Monoclinic Ga4Al2SbAs5 from first principles

This crystal was modelled from Ga2AlP3 (Cm; itself made from GaP by substitution) by replacing P by Sb, then replacing 83.3% of the Sb by As in an ordered pattern.

We optimised the atoms and lattice with plane-wave PBEsol in VASP, keeping the symmetry. We then ran the hybrid HSE06@PBE (GPAW) on the result. For comparison we relaxed it with the machine-learned potential PET-OMAD-S.

Computing times, on virtual CPUs of a shared server
Method | k-points | One run
PBEsol (VASP) | 6×3×6 | not given
r2SCAN (VASP) | 6×3×6 | not given
HSE06@PBE (GPAW) | 4×2×4 | 6.7 min on 4 CPUs
PET-OMAD-S | n/a | under 1 s on 1 CPU
One run is the wall time to compute the 12-atom cell from scratch, at fixed geometry with those k-points, plus any analysis of its bands, orbitals and charges, which differs between methods.

The crystal is monoclinic (Cm). Its primitive cell in POSCAR format:
Ga4Al2SbAs5
1.0
0 4.0703 0
-1.866 0 7.9255
8.8282 -2.0352 -0.0083
Al As Sb Ga
2 5 1 4
Direct
0.004 0.0146 0.0079
0.6687 0.3315 0.3374
0.247 0.8775 0.494
0.5845 0.0464 0.1689
0.9168 0.2089 0.8336
0.2489 0.3688 0.4978
0.5865 0.5393 0.1729
0.9162 0.7085 0.8324
0.3342 0.1662 0.6684
0.0041 0.4919 0.0082
0.3242 0.6615 0.6483
0.665 0.8349 0.33

Property | PBEsol | HSE06@PBE | PET-OMAD-S
Band gap (eV) | 0.15 | 0.88 | n/a
Formation energy (eV/atom) | −0.295 | n/a | −0.298
Volume per atom (Å³) | 23.73 | n/a | 23.72
Bulk modulus (GPa) | n/a | n/a | 61

The PBEsol gap is so narrow that the bands may be crossed or inverted.

At 0 K, PET-OMAD-S finds no imaginary vibration in a supercell of 24 atoms. Its PBEsol energy of mixing from Ga2AlSb3 and Ga2AlAs3 in the Cm structure is +15 meV/atom.